Relaxed structures: NbSiP

One point defect at a time was put into NbSiP: Si vacancy; P vacancy. The perfect cell has 24 atoms. Its lattice was held, and the atoms relaxed.

A neutral Si vacancy in NbSiP (P4/nmm), 24-atom cell, relaxed in PBEsol (GPAW):
{"group": "I-4m2", "cell": {"a": 6.797, "c": 15.431}, "sites": [["Nb", "8i", 0, 0.25, 0.633], ["Nb", "8i", 0, 0.2553, 0.1331], ["P", "8i", 0, 0.2458, 0.8057], ["P", "8i", 0, 0.251, 0.3022], ["Si", "2b", 0, 0, 0.5], ["Si", "4f", 0, 0.5, 0.5007], ["Si", "8g", 0.2381, 0.2381, 0]]}

A neutral P vacancy in NbSiP (P4/nmm), 24-atom cell, relaxed in PBEsol (GPAW):
{"group": "I4mm", "cell": {"a": 6.797, "c": 15.431}, "sites": [["Nb", "2a", 0, 0, 0.1385], ["Nb", "2a", 0, 0, 0.6308], ["Nb", "4b", 0, 0.5, 0.1323], ["Nb", "8c", 0.2435, 0.2435, 0.8673], ["P", "2a", 0, 0, 0.8004], ["P", "4b", 0, 0.5, 0.3032], ["P", "8c", 0.2498, 0.2498, 0.1986], ["Si", "8d", 0, 0.249, 0.0011], ["Si", "8d", 0, 0.2495, 0.497]]}
